Ga2Al4As3Sb3 (Cm)

The starting structure is that of In2GaAs3 (I-4m2), with In replaced by Al and half of the As replaced by Sb in one ordered arrangement.

Structure relaxed by PBEsol in the program VASP. Also run on that structure: the hybrid HSE06@PBE (GPAW) and mBJ (VASP). Relaxed separately: the machine-learned potential PET-OMAD-S.

Computing times, on virtual CPUs of a shared server
Method | k-points | One run
PBEsol (VASP) | 6×3×6 | not given
mBJ (VASP) | 6×3×6 | not given
HSE06@PBE (GPAW) | 4×2×4 | 8 min on 4 CPUs
PET-OMAD-S | n/a | under 1 s on 1 CPU
One run is the wall time to compute the 12-atom cell from scratch, at fixed geometry with those k-points, plus any analysis of its bands, orbitals and charges, which differs between methods.

Property | Method and value
Band gap (eV) | PBEsol gives 0.33, HSE06@PBE gives 1.00, mBJ gives 1.06
Formation energy (eV/atom) | PBEsol gives −0.226, PET-OMAD-S gives −0.233
Volume per atom (Å³) | PBEsol gives 25.81, PET-OMAD-S gives 25.71
Bulk modulus (GPa) | PET-OMAD-S gives 56
Harmonic-mean electron mass (m_e) | PBEsol gives 0.070, mBJ gives 0.154

In PBEsol the gap is direct; the valence edge is mainly Sb p; the conduction edge is mainly Ga s and As s.

At 0 K, PET-OMAD-S finds no imaginary vibration in a supercell of 24 atoms.

data_Ga2Al4As3Sb3
_symmetry_space_group_name_H-M 'Cm'
_symmetry_Int_Tables_number 8
_cell_length_a 18.135
_cell_length_b 4.187
_cell_length_c 8.385
_cell_angle_alpha 90
_cell_angle_beta 103.33
_cell_angle_gamma 90
loop_
_atom_site_label
_atom_site_fract_x
_atom_site_fract_y
_atom_site_fract_z
Al1 0.6582 0 0.8483
Al2 0.3266 0 0.6517
Al3 0.6738 0 0.3206
Al4 0.3402 0 0.1775
Ga1 0.0012 0 0.0149
Ga2 0.9988 0 0.4856
As1 0.2522 0 0.3638
As2 0.917 0 0.2092
As3 0.58 0 0.0524
Sb1 0.248 0 0.8825
Sb2 0.9173 0 0.708
Sb3 0.5866 0 0.5356